Relaxed structures: KScZr2O6

In KScZr2O6, every Zr atom was replaced by Ti or Hf. Each began in the structure of KScZr2O6, and the atoms and the lattice relaxed within its symmetry.

KScTi2O6 (Amm2), held on the lattice of KScZr2O6, relaxed in PBE (VASP):
{"group": "Amm2", "cell": {"a": 8.265, "b": 5.75, "c": 6.071}, "sites": [["K", "2b", 0.5, 0, 0.0241], ["O", "2a", 0, 0, 0.4535], ["O", "2b", 0.5, 0, 0.5046], ["O", "8f", 0.2171, 0.2425, 0.1951], ["Sc", "2a", 0, 0, 0.1437], ["Ti", "4c", 0.2539, 0, 0.5267]]}
